Relaxed structures: HgZnTe2

Biaxial strain was applied to HgZnTe2 in the (0001) plane. Positive strain is tensile. Indices refer to the conventional cell of the ordered crystal (R3m). On the cubic axes of the simpler crystal in which Zn and Hg aren't told apart, (0001) is of the type {111}. The atoms and the rest of the lattice relaxed, so that the only stress is the imposed one.

HgZnTe2 (R3m), +1% biaxial strain in the (0001) plane, relaxed in PBEsol (VASP):
{"group": "R3m", "cell": {"a": 4.492, "c": 21.689}, "sites": [["Hg", "3a", 0, 0, 0.2489], ["Te", "3a", 0, 0, 0.1196], ["Te", "3a", 0, 0, 0.6302], ["Zn", "3a", 0, 0, 0.7514]]}

HgZnTe2 (R3m), +2% biaxial strain in the (0001) plane, relaxed in PBEsol (VASP):
{"group": "R3m", "cell": {"a": 4.536, "c": 21.535}, "sites": [["Hg", "3a", 0, 0, 0.7504], ["Te", "3a", 0, 0, 0.3704], ["Te", "3a", 0, 0, 0.8809], ["Zn", "3a", 0, 0, 0.2483]]}

HgZnTe2 (R3m), +3% biaxial strain in the (0001) plane, relaxed in PBEsol (VASP):
{"group": "R3m", "cell": {"a": 4.58, "c": 21.385}, "sites": [["Hg", "3a", 0, 0, 0.2503], ["Te", "3a", 0, 0, 0.1187], ["Te", "3a", 0, 0, 0.629], ["Zn", "3a", 0, 0, 0.752]]}

HgZnTe2 (R3m), +3% biaxial strain in the (0001) plane, other dimensions held, relaxed in PBEsol (VASP):
{"group": "R3m", "cell": {"a": 4.58, "c": 21.849}, "sites": [["Hg", "3a", 0, 0, 0.2496], ["Te", "3a", 0, 0, 0.1197], ["Te", "3a", 0, 0, 0.6296], ["Zn", "3a", 0, 0, 0.7511]]}
